Relaxed structures: TaAu

In TaAu, every Ta atom was replaced by Zr, Nb or Hf. Each began in the structure of TaAu, and the atoms and the lattice relaxed within its symmetry.

TaAu (P4/nmm), relaxed in optB88-vdW (VASP):
{"group": "P4/nmm", "origin": 2, "cell": {"a": 2.897, "c": 8.548}, "sites": [["Au", "2c", 0.25, 0.25, 0.6306], ["Ta", "2c", 0.25, 0.25, 0.1298]]}

TaAu (P4/nmm), relaxed in MS-B86bl (VASP):
{"group": "P4/nmm", "origin": 2, "cell": {"a": 2.863, "c": 8.444}, "sites": [["Au", "2c", 0.25, 0.25, 0.6288], ["Ta", "2c", 0.25, 0.25, 0.1311]]}

TaAu (P4/nmm), relaxed in MS2 (VASP):
{"group": "P4/nmm", "origin": 2, "cell": {"a": 2.854, "c": 8.419}, "sites": [["Au", "2c", 0.25, 0.25, 0.6282], ["Ta", "2c", 0.25, 0.25, 0.131]]}

TaAu (P4/nmm), relaxed in rev-vdW-DF2 (CP2K):
{"group": "P4/nmm", "origin": 2, "cell": {"a": 2.883, "c": 8.476}, "sites": [["Au", "2c", 0.25, 0.25, 0.6296], ["Ta", "2c", 0.25, 0.25, 0.1307]]}

ZrAu (P4/nmm), relaxed in MS-B86bl (VASP):
{"group": "P4/nmm", "origin": 2, "cell": {"a": 3.528, "c": 6.343}, "sites": [["Au", "2c", 0.25, 0.25, 0.6255], ["Zr", "2c", 0.25, 0.25, 0.1523]]}

ZrAu (P4/nmm), relaxed in MS2 (VASP):
{"group": "P4/nmm", "origin": 2, "cell": {"a": 3.51, "c": 6.335}, "sites": [["Au", "2c", 0.25, 0.25, 0.6242], ["Zr", "2c", 0.25, 0.25, 0.1518]]}

ZrAu (P4/nmm), relaxed in HSE06 (our DFT code):
{"group": "P4/nmm", "origin": 2, "cell": {"a": 3.524, "c": 6.385}, "sites": [["Au", "2c", 0.25, 0.25, 0.6254], ["Zr", "2c", 0.25, 0.25, 0.1501]]}

NbAu (P4/nmm), unstable to distortion according to a learned potential, relaxed in r2SCAN (our DFT code):
{"group": "P4/nmm", "origin": 2, "cell": {"a": 2.857, "c": 8.666}, "sites": [["Au", "2c", 0.25, 0.25, 0.6281], ["Nb", "2c", 0.25, 0.25, 0.1317]]}

NbAu (P4/nmm), unstable to distortion according to a learned potential, relaxed in PBEsol (our DFT code):
{"group": "P4/nmm", "origin": 2, "cell": {"a": 2.822, "c": 8.634}, "sites": [["Au", "2c", 0.25, 0.25, 0.6279], ["Nb", "2c", 0.25, 0.25, 0.1317]]}

NbAu (P4/nmm), unstable to distortion according to a learned potential, relaxed in optB88-vdW (VASP):
{"group": "P4/nmm", "origin": 2, "cell": {"a": 2.866, "c": 8.719}, "sites": [["Au", "2c", 0.25, 0.25, 0.6296], ["Nb", "2c", 0.25, 0.25, 0.1308]]}

NbAu (P4/nmm), unstable to distortion according to a learned potential, relaxed in MS-B86bl (VASP):
{"group": "P4/nmm", "origin": 2, "cell": {"a": 2.841, "c": 8.609}, "sites": [["Au", "2c", 0.25, 0.25, 0.6272], ["Nb", "2c", 0.25, 0.25, 0.1328]]}

NbAu (P4/nmm), unstable to distortion according to a learned potential, relaxed in MS2 (VASP):
{"group": "P4/nmm", "origin": 2, "cell": {"a": 2.849, "c": 8.575}, "sites": [["Au", "2c", 0.25, 0.25, 0.6253], ["Nb", "2c", 0.25, 0.25, 0.1336]]}

NbAu (P4/nmm), unstable to distortion according to a learned potential, relaxed in HSE06 (our DFT code):
{"group": "P4/nmm", "origin": 2, "cell": {"a": 2.835, "c": 8.743}, "sites": [["Au", "2c", 0.25, 0.25, 0.6291], ["Nb", "2c", 0.25, 0.25, 0.129]]}

NbAu (P4/nmm), unstable to distortion according to a learned potential, relaxed in rev-vdW-DF2 (CP2K):
{"group": "P4/nmm", "origin": 2, "cell": {"a": 2.847, "c": 8.729}, "sites": [["Au", "2c", 0.25, 0.25, 0.6278], ["Nb", "2c", 0.25, 0.25, 0.1316]]}

HfAu (P4/nmm), relaxed in MS-B86bl (VASP):
{"group": "P4/nmm", "origin": 2, "cell": {"a": 3.473, "c": 6.288}, "sites": [["Au", "2c", 0.25, 0.25, 0.6269], ["Hf", "2c", 0.25, 0.25, 0.1488]]}

HfAu (P4/nmm), relaxed in MS2 (VASP):
{"group": "P4/nmm", "origin": 2, "cell": {"a": 3.452, "c": 6.274}, "sites": [["Au", "2c", 0.25, 0.25, 0.6262], ["Hf", "2c", 0.25, 0.25, 0.1479]]}

HfAu (P4/nmm), relaxed in HSE06 (our DFT code):
{"group": "P4/nmm", "origin": 2, "cell": {"a": 3.488, "c": 6.377}, "sites": [["Au", "2c", 0.25, 0.25, 0.625], ["Hf", "2c", 0.25, 0.25, 0.1482]]}

HfAu (P4/nmm), held on the lattice of TaAu, relaxed in r2SCAN (our DFT code):
{"group": "P4/nmm", "origin": 2, "cell": {"a": 2.876, "c": 8.51}, "sites": [["Au", "2c", 0.25, 0.25, 0.6235], ["Hf", "2c", 0.25, 0.25, 0.1299]]}

HfAu (P4/nmm), held on the lattice of TaAu, relaxed in PBEsol (our DFT code):
{"group": "P4/nmm", "origin": 2, "cell": {"a": 2.859, "c": 8.431}, "sites": [["Au", "2c", 0.25, 0.25, 0.6221], ["Hf", "2c", 0.25, 0.25, 0.1311]]}

HfAu (P4/nmm), held on the lattice of TaAu, relaxed in MS-B86bl (VASP):
{"group": "P4/nmm", "origin": 2, "cell": {"a": 2.863, "c": 8.444}, "sites": [["Au", "2c", 0.25, 0.25, 0.6223], ["Hf", "2c", 0.25, 0.25, 0.1313]]}

HfAu (P4/nmm), held on the lattice of TaAu, relaxed in MS2 (VASP):
{"group": "P4/nmm", "origin": 2, "cell": {"a": 2.854, "c": 8.419}, "sites": [["Au", "2c", 0.25, 0.25, 0.6221], ["Hf", "2c", 0.25, 0.25, 0.1309]]}

HfAu (P4/nmm), held on the lattice of TaAu, relaxed in HSE06 (our DFT code):
{"group": "P4/nmm", "origin": 2, "cell": {"a": 2.852, "c": 8.649}, "sites": [["Au", "2c", 0.25, 0.25, 0.6231], ["Hf", "2c", 0.25, 0.25, 0.1283]]}
